Relaxed structures: GaAl4As3Sb2

In GaAl4As3Sb2, one Al atom in 12 (next to 3 As and 1 Sb) was replaced by Si, In or Pb. All runs used one cell of 30 atoms, in which the atoms and the lattice relaxed.

Si substituting for Al (next to 3 As and 1 Sb) in GaAl4As3Sb2 (Cm), 1 in 12, relaxed in r2SCAN (VASP):
30
Lattice="4.2092 -0.0019 -5.8333 8.4054 0.0056 5.8245 2.1017 -10.3238 -2.9223" pbc="T T T"
Al 4.227 -2.081 -5.71
Sb 4.196 -8.185 -4.401
Sb 8.395 -8.2 -4.374
As 4.211 -4.148 -4.375
As 4.204 -0.014 -4.369
As 8.409 -4.144 -4.331
Al 6.291 -4.277 -3.008
Si 10.504 -4.258 -3.029
Ga 6.298 -0.001 -3.003
Al 2.111 -8.268 -2.794
Al 6.288 -8.256 -2.795
Al 10.52 -8.251 -2.835
As 10.539 -10.309 -1.461
As 2.114 -6.182 -1.456
As 10.505 -6.127 -1.489
Sb 10.506 -2.155 -1.469
Sb 2.118 -2.14 -1.454
Sb 6.298 -2.128 -1.455
As 6.285 -10.314 -1.441
As 6.293 -6.179 -1.449
Al 4.204 -6.052 -0.09
Al 8.388 -6.036 -0.113
Al 12.63 -6.02 -0.13
Al 8.39 -2.061 0.129
Al 4.209 -2.049 0.146
Sb 8.427 -8.211 1.428
As 8.406 -4.145 1.496
Al 10.533 -4.278 2.807
Ga 6.308 -0.014 2.785
Ga 10.529 -0.001 2.828

Si substituting for Al (next to 3 As and 1 Sb) in GaAl4As3Sb2 (Cm), 1 in 12, relaxed in PBEsol (GPAW):
30
Lattice="4.2089 -0.0019 -5.8388 8.3728 0.0057 5.8069 2.1014 -10.3207 -2.925" pbc="T T T"
Al 4.225 -2.084 -5.724
Sb 4.187 -8.176 -4.413
Sb 8.382 -8.197 -4.394
As 4.209 -4.144 -4.374
As 4.196 -0.016 -4.38
As 8.416 -4.14 -4.344
Al 6.293 -4.277 -3.015
Si 10.482 -4.249 -3.031
Ga 6.289 0.001 -3.015
Al 10.499 -8.248 -2.854
Al 2.113 -8.264 -2.801
Al 6.279 -8.256 -2.821
As 6.273 -10.311 -1.458
As 10.511 -10.305 -1.477
As 2.114 -6.181 -1.454
As 6.283 -6.186 -1.465
As 10.471 -6.124 -1.507
Sb 10.469 -2.157 -1.487
Sb 2.116 -2.145 -1.457
Sb 6.286 -2.128 -1.476
Al 12.595 -6.015 -0.154
Al 4.205 -6.052 -0.097
Al 8.365 -6.037 -0.121
Al 8.362 -2.059 0.113
Al 4.209 -2.049 0.129
Sb 8.398 -8.205 1.415
As 8.356 -4.141 1.486
Al 10.495 -4.276 2.79
Ga 6.29 -0.012 2.784
Ga 10.498 -0.002 2.817

In substituting for Al (next to 3 As and 1 Sb) in GaAl4As3Sb2 (Cm), 1 in 12, relaxed in r2SCAN (VASP):
30
Lattice="4.1721 0.0043 -5.9035 8.3417 -0.0045 5.9017 2.0862 -10.413 -2.9441" pbc="T T T"
As 6.27 -10.403 -7.34
Ga 8.347 -10.403 -5.947
Al 4.193 -2.06 -5.745
As 8.23 -4.167 -4.514
Sb 4.184 -8.284 -4.409
Sb 8.343 -8.255 -4.419
As 4.173 -4.181 -4.441
Al 6.232 -4.309 -3.047
In 10.428 -4.303 -3.042
Al 10.427 -8.372 -2.808
Al 2.084 -8.348 -2.816
Al 6.263 -8.341 -2.797
As 2.075 -6.246 -1.497
As 6.256 -6.23 -1.478
Sb 2.073 -2.14 -1.502
Sb 6.256 -2.147 -1.479
As 10.441 -6.353 -1.4
Sb 10.443 -2.029 -1.427
Ga 8.342 -10.374 -0.069
Ga 12.511 -10.413 -0.07
Al 4.152 -6.118 -0.114
Al 8.345 -6.128 -0.092
Al 12.532 -6.133 -0.07
Al 4.151 -2.055 0.111
Al 8.343 -2.056 0.131
As 8.453 -4.174 1.388
Sb 8.331 -8.26 1.489
As 4.169 -0.001 1.498
As 8.333 -0.008 1.499
Al 10.451 -4.318 2.85

In substituting for Al (next to 3 As and 1 Sb) in GaAl4As3Sb2 (Cm), 1 in 12, relaxed in PBEsol (GPAW):
30
Lattice="4.1668 0.0039 -5.8943 8.3303 -0.004 5.892 2.0835 -10.3981 -2.9402" pbc="T T T"
As 6.261 -10.388 -7.329
Ga 8.337 -10.386 -5.933
Al 4.189 -2.057 -5.743
As 8.229 -4.158 -4.502
Sb 4.178 -8.27 -4.404
Sb 8.332 -8.239 -4.415
As 4.168 -4.172 -4.432
Al 6.226 -4.301 -3.041
In 10.415 -4.298 -3.035
Al 10.413 -8.359 -2.813
Al 2.081 -8.338 -2.82
Al 6.255 -8.33 -2.801
As 2.072 -6.24 -1.493
As 6.248 -6.224 -1.475
Sb 2.07 -2.141 -1.499
Sb 6.248 -2.145 -1.48
As 10.426 -6.341 -1.401
Sb 10.428 -2.035 -1.427
Ga 8.33 -10.362 -0.061
Ga 12.494 -10.399 -0.064
Al 4.148 -6.11 -0.113
Al 8.331 -6.119 -0.091
Al 12.516 -6.125 -0.069
Al 4.147 -2.051 0.103
Al 8.329 -2.052 0.123
As 8.433 -4.165 1.393
Sb 8.32 -8.246 1.484
As 4.164 -0.001 1.496
As 8.322 -0.008 1.496
Al 10.436 -4.31 2.848

Pb substituting for Al (next to 3 As and 1 Sb) in GaAl4As3Sb2 (Cm), 1 in 12, relaxed in r2SCAN (VASP):
30
Lattice="4.2135 0.0132 -5.9176 8.4247 -0.0132 5.916 2.1068 -10.4173 -2.9354" pbc="T T T"
As 6.339 -10.399 -7.333
Al 4.253 -6.141 -5.958
Ga 8.426 -10.388 -5.932
Al 4.249 -2.052 -5.749
As 8.148 -4.134 -4.581
Sb 4.238 -8.293 -4.39
Sb 8.421 -8.236 -4.393
As 4.221 -4.177 -4.446
Pb 10.537 -4.345 -3.116
Al 6.253 -4.298 -3.03
Al 2.105 -8.365 -2.823
Al 10.533 -8.401 -2.807
Al 6.323 -8.333 -2.77
As 2.086 -6.263 -1.504
Sb 2.083 -2.129 -1.516
Sb 6.308 -2.135 -1.457
As 6.306 -10.409 -1.415
As 6.31 -6.217 -1.443
Sb 10.563 -1.977 -1.402
As 10.562 -6.457 -1.31
Ga 8.424 -10.375 -0.074
Ga 12.636 -10.419 -0.067
Al 4.159 -6.124 -0.111
Al 8.439 -6.148 -0.079
Al 4.161 -2.023 0.1
Al 8.439 -2.044 0.117
As 8.701 -4.165 1.325
Sb 8.409 -8.277 1.514
As 8.415 -0.017 1.504
Al 10.6 -4.33 2.866

Pb substituting for Al (next to 3 As and 1 Sb) in GaAl4As3Sb2 (Cm), 1 in 12, relaxed in PBEsol (GPAW):
30
Lattice="4.2121 0.0108 -5.9053 8.4192 -0.0095 5.9017 2.1051 -10.3982 -2.9343" pbc="T T T"
As 6.339 -10.383 -7.322
Al 4.253 -6.13 -5.95
Ga 8.423 -10.366 -5.918
Al 4.254 -2.05 -5.743
As 8.16 -4.127 -4.562
Sb 4.234 -8.278 -4.39
Sb 8.413 -8.217 -4.387
As 4.218 -4.169 -4.439
Pb 10.53 -4.325 -3.106
Al 2.175 -4.311 -3.04
Al 6.248 -4.291 -3.022
Al 2.105 -8.354 -2.833
Al 10.527 -8.381 -2.821
Al 6.316 -8.32 -2.777
As 2.085 -6.259 -1.502
Sb 2.084 -2.132 -1.514
Sb 6.303 -2.134 -1.458
As 6.3 -10.39 -1.414
As 6.303 -6.211 -1.441
Sb 10.557 -1.977 -1.394
As 10.554 -6.43 -1.322
Ga 8.421 -10.357 -0.078
Ga 12.632 -10.4 -0.073
Al 4.158 -6.115 -0.113
Al 8.427 -6.135 -0.084
Al 4.161 -2.016 0.091
Al 8.426 -2.037 0.108
As 8.676 -4.155 1.335
Sb 8.405 -8.26 1.5
As 8.414 -0.011 1.5
